Magnetic moments of CdNi3Zn4O8 (P3m1)

The starting structure is that of MgZn7O8 (P3m1), with the Zn on one of its sites replaced by Ni, and Mg replaced by Cd.

VASP relaxed the atoms and the lattice in PBE+U, with PBE PAW potentials (O, Ni_pv, Zn, Cd), a 520 eV cutoff, Gaussian smearing of 0.05 eV, U = 6.2 eV on Ni d and 4×4×4 k-points along the computed cell's own vectors. r2SCAN was run once at that geometry, with no U, from the same starting spins. The spins are collinear and spin–orbit coupling is left out, so no moment has an orbital part. An atom's moment is the part within a sphere round it, so the atoms' moments needn't add up to the cell's. In a test, such moments on V to Ni lay typically 0.2 to 0.4 μB from measured ordered moments. In a test, a search of spin orders like the one below ended with antiparallel spins for three in four known antiferromagnets, and with parallel ones for seven in eight ferromagnets.

Computing times, on virtual CPUs of a shared server
Method | k-points | Work | Runs | Total CPU time
PBE+U (VASP) | 4×4×4 | 1 cell of 16 atoms, relaxed | 4 | 1.8 h
r2SCAN (VASP) | 4×4×4 | 1 cell of 16 atoms, fixed geometry | 1 | 36 min
A total includes any relaxation, mostly from another method's geometry, and further runs for band edges, spin states, other properties or references, whose cells and meshes can differ.

The PBE+U formation energy is against the pure elements, each relaxed by the same method but with no U on Ni. It includes the fitted corrections of Wang et al. (2021) that the Materials Project uses: −0.687 eV for each O and −2.541 eV for each Ni. In a test on known compounds, such values lay typically 0.05 eV per atom from measured enthalpies, and over 0.18 in one case of ten. It doesn't show whether the crystal is stable against other compounds.

The crystal is trigonal, P3m1 (No. 156), with a = 6.726 Å, c = 5.215 Å. These and the sites are of the conventional cell, and the computed one has 16 atoms.

Element | Site | Position | Spin moment in PBE+U (μB) | Spin moment in r2SCAN (μB)
O | 1a | 0, 0, 0.9276 | 0.00 | 0.00
O | 1c | 2/3, 1/3, 0.3805 | 0.07 | 0.15
O | 3d | 0.5009, 0.0017, 0.8769 | 0.03 | 0.06
O | 3d | 0.1818, 0.3635, 0.3821 | 0.06 | 0.13
Ni | 3d | 0.5023, 0.0045, 0.4912 | 1.79 | 1.66
Zn | 3d | 0.1713, 0.3426, 0.9965 | 0.00 | 0.00
Zn | 1c | 2/3, 1/3, 0.9906 | 0.01 | 0.01
Cd | 1a | 0, 0, 0.4934 | 0.01 | 0.01

Property | Method and value
Net spin moment of the 16-atom cell | PBE+U gives 6.00 μB, r2SCAN gives 6.03 μB
Formation energy | PBE+U gives −1.428 eV/atom
Volume | PBE+U gives 12.77 Å³ per atom

In PBE+U the state given has parallel spins, and a gap at the computed k-points. Its spins started with sizes of 3 μB on Ni. The crystal was first relaxed from a start with parallel spins, and one other pattern of signs was then tried at that geometry. The first state is the one given. The other had antiparallel spins that don't cancel, with a net moment of 2.00 μB for this cell, and lay 4 meV per atom of Ni above it. So small a difference leaves the true order open. The relaxation kept the symmetry of the atoms and their starting spins. Any distortions of under 0.02 Å were then averaged out.